Relaxed structures: Ni3In2Se2

Biaxial strain was applied to Ni3In2Se2 in the (0001) plane. Positive strain is tensile. The atoms and the rest of the lattice relaxed, so that the only stress is the imposed one.

Ni3In2Se2 (R-3m), relaxed in r2SCAN (VASP):
{"group": "R-3m", "cell": {"a": 5.422, "c": 14.163}, "sites": [["In", "3a", 0, 0, 0], ["In", "3b", 0, 0, 0.5], ["Ni", "9d", 0, 0.5, 0.5], ["Se", "6c", 0, 0, 0.2825]]}

Ni3In2Se2 (R-3m), -1% biaxial strain in the (0001) plane, relaxed in r2SCAN (VASP):
{"group": "R-3m", "cell": {"a": 5.368, "c": 14.279}, "sites": [["In", "3a", 0, 0, 0], ["In", "3b", 0, 0, 0.5], ["Ni", "9d", 0, 0.5, 0.5], ["Se", "6c", 0, 0, 0.2828]]}

Ni3In2Se2 (R-3m), -1% biaxial strain in the (0001) plane, relaxed in PBEsol (VASP):
{"group": "R-3m", "cell": {"a": 5.295, "c": 14.197}, "sites": [["In", "3a", 0, 0, 0], ["In", "3b", 0, 0, 0.5], ["Ni", "9d", 0, 0.5, 0.5], ["Se", "6c", 0, 0, 0.2852]]}

Ni3In2Se2 (R-3m), +1% biaxial strain in the (0001) plane, relaxed in r2SCAN (VASP):
{"group": "R-3m", "cell": {"a": 5.477, "c": 14.052}, "sites": [["In", "3a", 0, 0, 0], ["In", "3b", 0, 0, 0.5], ["Ni", "9d", 0, 0.5, 0.5], ["Se", "6c", 0, 0, 0.2822]]}

Ni3In2Se2 (R-3m), +1% biaxial strain in the (0001) plane, relaxed in PBEsol (VASP):
{"group": "R-3m", "cell": {"a": 5.402, "c": 13.977}, "sites": [["In", "3a", 0, 0, 0], ["In", "3b", 0, 0, 0.5], ["Ni", "9d", 0, 0.5, 0.5], ["Se", "6c", 0, 0, 0.2845]]}

Ni3In2Se2 (R-3m), +2% biaxial strain in the (0001) plane, relaxed in r2SCAN (VASP):
{"group": "R-3m", "cell": {"a": 5.531, "c": 13.945}, "sites": [["In", "3a", 0, 0, 0], ["In", "3b", 0, 0, 0.5], ["Ni", "9d", 0, 0.5, 0.5], ["Se", "6c", 0, 0, 0.2819]]}

Ni3In2Se2 (R-3m), +2% biaxial strain in the (0001) plane, relaxed in PBEsol (VASP):
{"group": "R-3m", "cell": {"a": 5.456, "c": 13.873}, "sites": [["In", "3a", 0, 0, 0], ["In", "3b", 0, 0, 0.5], ["Ni", "9d", 0, 0.5, 0.5], ["Se", "6c", 0, 0, 0.2841]]}

Ni3In2Se2 (R-3m), +2% biaxial strain in the (0001) plane, other dimensions held, relaxed in r2SCAN (VASP):
{"group": "R-3m", "cell": {"a": 5.531, "c": 14.162}, "sites": [["In", "3a", 0, 0, 0], ["In", "3b", 0, 0, 0.5], ["Ni", "9d", 0, 0.5, 0.5], ["Se", "6c", 0, 0, 0.2808]]}

Ni3In2Se2 (R-3m), +2% biaxial strain in the (0001) plane, other dimensions held, relaxed in PBEsol (VASP):
{"group": "R-3m", "cell": {"a": 5.456, "c": 14.085}, "sites": [["In", "3a", 0, 0, 0], ["In", "3b", 0, 0, 0.5], ["Ni", "9d", 0, 0.5, 0.5], ["Se", "6c", 0, 0, 0.283]]}
